Relaxed structures: Cs2LiAlCl6

Hydrostatic pressure was applied to Cs2LiAlCl6. The atoms and the lattice relaxed at each pressure.

Cs2LiAlCl6 (Fm-3m), relaxed in r2SCAN+D4 (our DFT code):
{"group": "Fm-3m", "cell": {"a": 10.046}, "sites": [["Al", "4b", 0, 0, 0.5], ["Cl", "24e", 0, 0, 0.2658], ["Cs", "8c", 0.25, 0.25, 0.25], ["Li", "4a", 0, 0, 0]]}

Cs2LiAlCl6 (Fm-3m), relaxed in WC (SIESTA):
{"group": "Fm-3m", "cell": {"a": 9.981}, "sites": [["Al", "4b", 0, 0, 0.5], ["Cl", "24e", 0, 0, 0.2634], ["Cs", "8c", 0.25, 0.25, 0.25], ["Li", "4a", 0, 0, 0]]}

Cs2LiAlCl6 (Fm-3m), at 0.5 GPa, relaxed in r2SCAN (our DFT code):
{"group": "Fm-3m", "cell": {"a": 10.033}, "sites": [["Al", "4b", 0, 0, 0.5], ["Cl", "24e", 0, 0, 0.2657], ["Cs", "8c", 0.25, 0.25, 0.25], ["Li", "4a", 0, 0, 0]]}

Cs2LiAlCl6 (Fm-3m), at 0.5 GPa, relaxed in PBEsol (our DFT code):
{"group": "Fm-3m", "cell": {"a": 9.91}, "sites": [["Al", "4b", 0, 0, 0.5], ["Cl", "24e", 0, 0, 0.2639], ["Cs", "8c", 0.25, 0.25, 0.25], ["Li", "4a", 0, 0, 0]]}

Cs2LiAlCl6 (Fm-3m), at 0.5 GPa, relaxed in r2SCAN+D4 (our DFT code):
{"group": "Fm-3m", "cell": {"a": 9.986}, "sites": [["Al", "4b", 0, 0, 0.5], ["Cl", "24e", 0, 0, 0.2649], ["Cs", "8c", 0.25, 0.25, 0.25], ["Li", "4a", 0, 0, 0]]}

Cs2LiAlCl6 (Fm-3m), at 0.5 GPa, relaxed in WC (SIESTA):
{"group": "Fm-3m", "cell": {"a": 9.919}, "sites": [["Al", "4b", 0, 0, 0.5], ["Cl", "24e", 0, 0, 0.2625], ["Cs", "8c", 0.25, 0.25, 0.25], ["Li", "4a", 0, 0, 0]]}

Cs2LiAlCl6 (Fm-3m), at 1 GPa, relaxed in r2SCAN (our DFT code):
{"group": "Fm-3m", "cell": {"a": 9.976}, "sites": [["Al", "4b", 0, 0, 0.5], ["Cl", "24e", 0, 0, 0.2648], ["Cs", "8c", 0.25, 0.25, 0.25], ["Li", "4a", 0, 0, 0]]}

Cs2LiAlCl6 (Fm-3m), at 1 GPa, relaxed in PBEsol (our DFT code):
{"group": "Fm-3m", "cell": {"a": 9.854}, "sites": [["Al", "4b", 0, 0, 0.5], ["Cl", "24e", 0, 0, 0.263], ["Cs", "8c", 0.25, 0.25, 0.25], ["Li", "4a", 0, 0, 0]]}

Cs2LiAlCl6 (Fm-3m), at 1 GPa, relaxed in r2SCAN+D4 (our DFT code):
{"group": "Fm-3m", "cell": {"a": 9.931}, "sites": [["Al", "4b", 0, 0, 0.5], ["Cl", "24e", 0, 0, 0.264], ["Cs", "8c", 0.25, 0.25, 0.25], ["Li", "4a", 0, 0, 0]]}

Cs2LiAlCl6 (Fm-3m), at 1 GPa, relaxed in WC (SIESTA):
{"group": "Fm-3m", "cell": {"a": 9.867}, "sites": [["Al", "4b", 0, 0, 0.5], ["Cl", "24e", 0, 0, 0.2617], ["Cs", "8c", 0.25, 0.25, 0.25], ["Li", "4a", 0, 0, 0]]}

Cs2LiAlCl6 (Fm-3m), at 1.5 GPa, relaxed in r2SCAN (our DFT code):
{"group": "Fm-3m", "cell": {"a": 9.924}, "sites": [["Al", "4b", 0, 0, 0.5], ["Cl", "24e", 0, 0, 0.264], ["Cs", "8c", 0.25, 0.25, 0.25], ["Li", "4a", 0, 0, 0]]}

Cs2LiAlCl6 (Fm-3m), at 1.5 GPa, relaxed in PBEsol (our DFT code):
{"group": "Fm-3m", "cell": {"a": 9.804}, "sites": [["Al", "4b", 0, 0, 0.5], ["Cl", "24e", 0, 0, 0.2623], ["Cs", "8c", 0.25, 0.25, 0.25], ["Li", "4a", 0, 0, 0]]}

Cs2LiAlCl6 (Fm-3m), at 1.5 GPa, relaxed in r2SCAN+D4 (our DFT code):
{"group": "Fm-3m", "cell": {"a": 9.882}, "sites": [["Al", "4b", 0, 0, 0.5], ["Cl", "24e", 0, 0, 0.2633], ["Cs", "8c", 0.25, 0.25, 0.25], ["Li", "4a", 0, 0, 0]]}

Cs2LiAlCl6 (Fm-3m), at 1.5 GPa, relaxed in WC (SIESTA):
{"group": "Fm-3m", "cell": {"a": 9.818}, "sites": [["Al", "4b", 0, 0, 0.5], ["Cl", "24e", 0, 0, 0.261], ["Cs", "8c", 0.25, 0.25, 0.25], ["Li", "4a", 0, 0, 0]]}
